Relaxed structures: MgZnTe2

Biaxial strain was applied to MgZnTe2 in the (001) plane. Positive strain is tensile. The atoms and the rest of the lattice relaxed, so that the only stress is the imposed one.

MgZnTe2 (P-4m2), +1% biaxial strain in the (001) plane, relaxed in PBE (GPAW):
{"group": "P-4m2", "cell": {"a": 4.509, "c": 6.311}, "sites": [["Mg", "1b", 0.5, 0.5, 0], ["Te", "2g", 0, 0.5, 0.7357], ["Zn", "1d", 0, 0, 0.5]]}

MgZnTe2 (P-4m2), +2% biaxial strain in the (001) plane, relaxed in PBEsol (VASP):
{"group": "P-4m2", "cell": {"a": 4.489, "c": 6.169}, "sites": [["Mg", "1b", 0.5, 0.5, 0], ["Te", "2g", 0, 0.5, 0.7336], ["Zn", "1d", 0, 0, 0.5]]}

MgZnTe2 (P-4m2), +2% biaxial strain in the (001) plane, relaxed in PBE (GPAW):
{"group": "P-4m2", "cell": {"a": 4.554, "c": 6.235}, "sites": [["Mg", "1b", 0.5, 0.5, 0], ["Te", "2g", 0, 0.5, 0.7358], ["Zn", "1d", 0, 0, 0.5]]}

MgZnTe2 (P-4m2), +3% biaxial strain in the (001) plane, relaxed in PBEsol (VASP):
{"group": "P-4m2", "cell": {"a": 4.533, "c": 6.088}, "sites": [["Mg", "1b", 0.5, 0.5, 0], ["Te", "2g", 0, 0.5, 0.7337], ["Zn", "1d", 0, 0, 0.5]]}

MgZnTe2 (P-4m2), +3% biaxial strain in the (001) plane, relaxed in PBE (GPAW):
{"group": "P-4m2", "cell": {"a": 4.599, "c": 6.158}, "sites": [["Mg", "1b", 0.5, 0.5, 0], ["Te", "2g", 0, 0.5, 0.7359], ["Zn", "1d", 0, 0, 0.5]]}

MgZnTe2 (P-4m2), +3% biaxial strain in the (001) plane, other dimensions held, relaxed in PBEsol (VASP):
{"group": "P-4m2", "cell": {"a": 4.533, "c": 6.323}, "sites": [["Mg", "1b", 0.5, 0.5, 0], ["Te", "2g", 0, 0.5, 0.7333], ["Zn", "1d", 0, 0, 0.5]]}

MgZnTe2 (P-4m2), +3% biaxial strain in the (001) plane, other dimensions held, relaxed in PBE (GPAW):
{"group": "P-4m2", "cell": {"a": 4.599, "c": 6.385}, "sites": [["Mg", "1b", 0.5, 0.5, 0], ["Te", "2g", 0, 0.5, 0.7357], ["Zn", "1d", 0, 0, 0.5]]}
